Crystal record: Mg5In2Ga (I4/mmm)

The starting structure is a calculated one from the Alexandria database (agm003474194).

How was it computed?
We optimised the atoms and lattice with plane-wave r2SCAN in our DFT code, keeping the symmetry. For comparison we relaxed it with PBEsol (our DFT code) and the machine-learned potential PET-OMAD-S.

Computing times, on virtual CPUs of a shared AMD EPYC server
Method | k-points | One run
r2SCAN (our DFT code) | 9×9×9 | 74 s on 1 CPU
r2SCAN (VASP) | 9×9×9 | not given
PBEsol (our DFT code) | 9×9×9 | 52 s on 1 CPU
r2SCAN+SOC (our DFT code) | 9×9×9 | 55 s on 2 CPUs
HSE06 (our DFT code) | 9×9×9 | 34 s on 16 CPUs
PET-OMAD-S | n/a | under 1 s on 1 CPU
One run is the wall time to compute the 8-atom cell from scratch, at fixed geometry with those k-points, plus any analysis of its bands, orbitals and charges, which differs between methods.

The density of states is a broadened average over interpolated bands, and can be 20% or more from the value at the Fermi level itself.

Where are the atoms?
The crystal is tetragonal (I4/mmm). Its primitive cell in JSON:
{"lattice_angstrom": [[0.0, -4.4728, 0.0], [-4.4728, 0.0, 0.0], [2.2364, -2.2364, -8.5713]], "species": ["Mg", "Mg", "Mg", "Mg", "Mg", "Ga", "In", "In"], "fractional": [[0.0, 0.0, 0.0], [0.6195, 0.8805, 0.7611], [0.3805, 0.1195, 0.2389], [0.1195, 0.3805, 0.7611], [0.8805, 0.6195, 0.2389], [0.5, 0.5, 0.0], [0.2473, 0.7527, 0.5053], [0.7527, 0.2473, 0.4947]]}

What is known of its stability?
At 0 K, PBEsol finds no imaginary vibration at the zone centre.

What does the calculation predict?
Property | r2SCAN | PBEsol | PET-OMAD-S
Formation energy (eV/atom) | −0.095 | −0.094 | −0.095
Volume per atom (Å³) | 21.43 | 21.33 | 21.29
Bulk modulus (GPa) | n/a | 44 | 42
Density of states at E_F (states/eV per atom) | 0.38 | 0.41 | n/a
Shear modulus (GPa) | n/a | 21 | 18
Debye temperature from elasticity (K) | n/a | 272 | 252
Highest phonon at Γ (cm⁻¹) | n/a | 254 | 248

It has no band gap in r2SCAN. It has none in HSE06 either.